Relaxed structures: TaWTe4

The amount of Sb in TaWTe4 was varied, by putting it in place of one Te atom (next to 3 Ta) in cells of 24 and 6 atoms. In each cell the atoms and the lattice relaxed.

Sb substituting for Te (next to 3 Ta) in TaWTe4 (P-6m2), 6.25% Sb, relaxed in rev-vdW-DF2 (VASP):
{"group": "P3m1", "cell": {"a": 7.204, "c": 13.991}, "sites": [["Sb", "1a", 0, 0, 0.3532], ["Ta", "1b", "1/3", "2/3", 0.4971], ["Ta", "3d", 0.3157, 0.1578, 0.4982], ["Te", "1a", 0, 0, 0.6382], ["Te", "1c", "2/3", "1/3", 0.1306], ["Te", "1c", "2/3", "1/3", 0.8741], ["Te", "3d", 0.1666, 0.3332, 0.1305], ["Te", "3d", 0.1668, 0.3337, 0.8742], ["Te", "3d", 0.5002, 0.0003, 0.3667], ["Te", "3d", 0.5016, 0.0032, 0.6292], ["W", "1b", "1/3", "2/3", 0.0025], ["W", "3d", 0.3333, 0.1666, 0.0026]]}

Sb substituting for Te (next to 3 Ta) in TaWTe4 (P-6m2), 25% Sb, relaxed in rev-vdW-DF2 (VASP):
6
Lattice="3.4635 0 0 -1.7318 2.9995 0 0 0 15.1477" pbc="T T T"
Te 1.732 1 1.827
Sb 0 2 5.487
Ta 0 0 7.692
Te 0 2 9.62
Te 1.732 1 13.27
W 0 0 15.121
